Relaxed structures: Pd2Al3

In Pd2Al3, one Pd atom in 12 was replaced by Er or Lu. All runs used one cell of 30 atoms, in which the atoms and the lattice relaxed.

Lu substituting for Pd in Pd2Al3 (P-3m1), 1 in 12, relaxed in r2SCAN (our DFT code):
{"group": "P31m", "cell": {"a": 7.385, "c": 10.502}, "sites": [["Al", "1a", 0, 0, 0.3466], ["Al", "1a", 0, 0, 0.8153], ["Al", "2b", "1/3", "2/3", 0.3332], ["Al", "2b", "1/3", "2/3", 0.8212], ["Al", "3c", 0, 0.3376, 0.678], ["Al", "3c", 0, 0.3852, 0.1857], ["Al", "3c", 0, 0.6506, 0.9607], ["Al", "3c", 0, 0.6668, 0.5057], ["Lu", "1a", 0, 0, 0.084], ["Pd", "1a", 0, 0, 0.5827], ["Pd", "2b", "1/3", "2/3", 0.0823], ["Pd", "2b", "1/3", "2/3", 0.5816], ["Pd", "3c", 0, 0.3248, 0.9227], ["Pd", "3c", 0, 0.3369, 0.4256]]}

Lu substituting for Pd in Pd2Al3 (P-3m1), 1 in 12, relaxed in PBEsol (our DFT code):
{"group": "P31m", "cell": {"a": 7.363, "c": 10.465}, "sites": [["Al", "1a", 0, 0, 0.346], ["Al", "1a", 0, 0, 0.8158], ["Al", "2b", "1/3", "2/3", 0.3323], ["Al", "2b", "1/3", "2/3", 0.8209], ["Al", "3c", 0, 0.3374, 0.6783], ["Al", "3c", 0, 0.3829, 0.1852], ["Al", "3c", 0, 0.6513, 0.9621], ["Al", "3c", 0, 0.6669, 0.5056], ["Lu", "1a", 0, 0, 0.0846], ["Pd", "1a", 0, 0, 0.5824], ["Pd", "2b", "1/3", "2/3", 0.0807], ["Pd", "2b", "1/3", "2/3", 0.5807], ["Pd", "3c", 0, 0.325, 0.9234], ["Pd", "3c", 0, 0.3365, 0.426]]}

Lu substituting for Pd in Pd2Al3 (P-3m1), 1 in 12, relaxed in SOGGA (VASP):
{"group": "P31m", "cell": {"a": 7.348, "c": 10.442}, "sites": [["Al", "1a", 0, 0, 0.1839], ["Al", "1a", 0, 0, 0.6534], ["Al", "2b", "1/3", "2/3", 0.1794], ["Al", "2b", "1/3", "2/3", 0.668], ["Al", "3c", 0, 0.3331, 0.4942], ["Al", "3c", 0, 0.3482, 0.0383], ["Al", "3c", 0, 0.6163, 0.8149], ["Al", "3c", 0, 0.6627, 0.3214], ["Lu", "1a", 0, 0, 0.9147], ["Pd", "1a", 0, 0, 0.4176], ["Pd", "2b", "1/3", "2/3", 0.42], ["Pd", "2b", "1/3", "2/3", 0.9208], ["Pd", "3c", 0, 0.6637, 0.5735], ["Pd", "3c", 0, 0.6749, 0.0758]]}

Lu substituting for Pd in Pd2Al3 (P-3m1), 1 in 12, relaxed in r2SCAN+SOC (our DFT code):
{"group": "P31m", "cell": {"a": 7.385, "c": 10.497}, "sites": [["Al", "1a", 0, 0, 0.3464], ["Al", "1a", 0, 0, 0.8154], ["Al", "2b", "1/3", "2/3", 0.3331], ["Al", "2b", "1/3", "2/3", 0.8212], ["Al", "3c", 0, 0.3376, 0.6781], ["Al", "3c", 0, 0.3847, 0.1855], ["Al", "3c", 0, 0.6507, 0.9609], ["Al", "3c", 0, 0.6668, 0.5056], ["Lu", "1a", 0, 0, 0.0839], ["Pd", "1a", 0, 0, 0.5827], ["Pd", "2b", "1/3", "2/3", 0.0823], ["Pd", "2b", "1/3", "2/3", 0.5815], ["Pd", "3c", 0, 0.3249, 0.9227], ["Pd", "3c", 0, 0.3367, 0.4255]]}

Lu substituting for Pd in Pd2Al3 (P-3m1), 1 in 12, relaxed in HSE06 (our DFT code):
{"group": "P31m", "cell": {"a": 7.385, "c": 10.509}, "sites": [["Al", "1a", 0, 0, 0.1849], ["Al", "1a", 0, 0, 0.6518], ["Al", "2b", "1/3", "2/3", 0.1792], ["Al", "2b", "1/3", "2/3", 0.6659], ["Al", "3c", 0, 0.3331, 0.4942], ["Al", "3c", 0, 0.349, 0.0424], ["Al", "3c", 0, 0.6107, 0.814], ["Al", "3c", 0, 0.6621, 0.3216], ["Lu", "1a", 0, 0, 0.9148], ["Pd", "1a", 0, 0, 0.4175], ["Pd", "2b", "1/3", "2/3", 0.4187], ["Pd", "2b", "1/3", "2/3", 0.9184], ["Pd", "3c", 0, 0.6628, 0.5735], ["Pd", "3c", 0, 0.675, 0.0765]]}
